Relaxed structures: YMnCo4

One point defect at a time was put into YMnCo4: Y-on-Mn antisite; Co-on-Y antisite. The perfect cell has 24 atoms. Its lattice was held, and the atoms relaxed.

YMnCo4 (F-43m), spin-polarized, relaxed in r2SCAN+rVV10:
{"group": "F-43m", "cell": {"a": 6.915}, "sites": [["Co", "16e", 0.1242, 0.1242, 0.6242], ["Mn", "4c", 0.25, 0.25, 0.25], ["Y", "4a", 0, 0, 0]]}

A neutral Y-on-Mn antisite in YMnCo4 (F-43m), 24-atom cell, spin-polarized, relaxed in r2SCAN:
{"group": "P-43m", "cell": {"a": 6.941}, "sites": [["Co", "4e", 0.126, 0.126, 0.874], ["Co", "12i", 0.116, 0.3703, 0.6297], ["Mn", "3d", 0, 0, 0.5], ["Y", "1b", 0.5, 0.5, 0.5], ["Y", "4e", 0.2443, 0.2443, 0.2443]]}

A neutral Y-on-Mn antisite in YMnCo4 (F-43m), 24-atom cell, spin-polarized, relaxed in PBEsol:
{"group": "P-43m", "cell": {"a": 6.837}, "sites": [["Co", "4e", 0.1266, 0.1266, 0.8734], ["Co", "12i", 0.1181, 0.371, 0.629], ["Mn", "3d", 0, 0, 0.5], ["Y", "1b", 0.5, 0.5, 0.5], ["Y", "4e", 0.2442, 0.2442, 0.2442]]}

A neutral Y-on-Mn antisite in YMnCo4 (F-43m), 24-atom cell, spin-polarized, relaxed in r2SCAN+rVV10:
{"group": "P-43m", "cell": {"a": 6.915}, "sites": [["Co", "4e", 0.126, 0.126, 0.874], ["Co", "12i", 0.116, 0.3703, 0.6297], ["Mn", "3d", 0, 0, 0.5], ["Y", "1b", 0.5, 0.5, 0.5], ["Y", "4e", 0.2445, 0.2445, 0.2445]]}

A neutral Co-on-Y antisite in YMnCo4 (F-43m), 24-atom cell, spin-polarized, relaxed in r2SCAN:
{"group": "P-43m", "cell": {"a": 6.941}, "sites": [["Co", "1a", 0, 0, 0], ["Co", "4e", 0.3739, 0.3739, 0.6261], ["Co", "12i", 0.1194, 0.1194, 0.6316], ["Mn", "4e", 0.2256, 0.2256, 0.2256], ["Y", "3c", 0, 0.5, 0.5]]}

A neutral Co-on-Y antisite in YMnCo4 (F-43m), 24-atom cell, spin-polarized, relaxed in PBEsol:
{"group": "P-43m", "cell": {"a": 6.837}, "sites": [["Co", "1a", 0, 0, 0], ["Co", "4e", 0.3752, 0.3752, 0.6248], ["Co", "12i", 0.119, 0.119, 0.6333], ["Mn", "4e", 0.2273, 0.2273, 0.2273], ["Y", "3c", 0, 0.5, 0.5]]}

A neutral Co-on-Y antisite in YMnCo4 (F-43m), 24-atom cell, spin-polarized, relaxed in r2SCAN+rVV10:
{"group": "P-43m", "cell": {"a": 6.915}, "sites": [["Co", "1a", 0, 0, 0], ["Co", "4e", 0.374, 0.374, 0.626], ["Co", "12i", 0.1194, 0.1194, 0.6318], ["Mn", "4e", 0.2265, 0.2265, 0.2265], ["Y", "3c", 0, 0.5, 0.5]]}
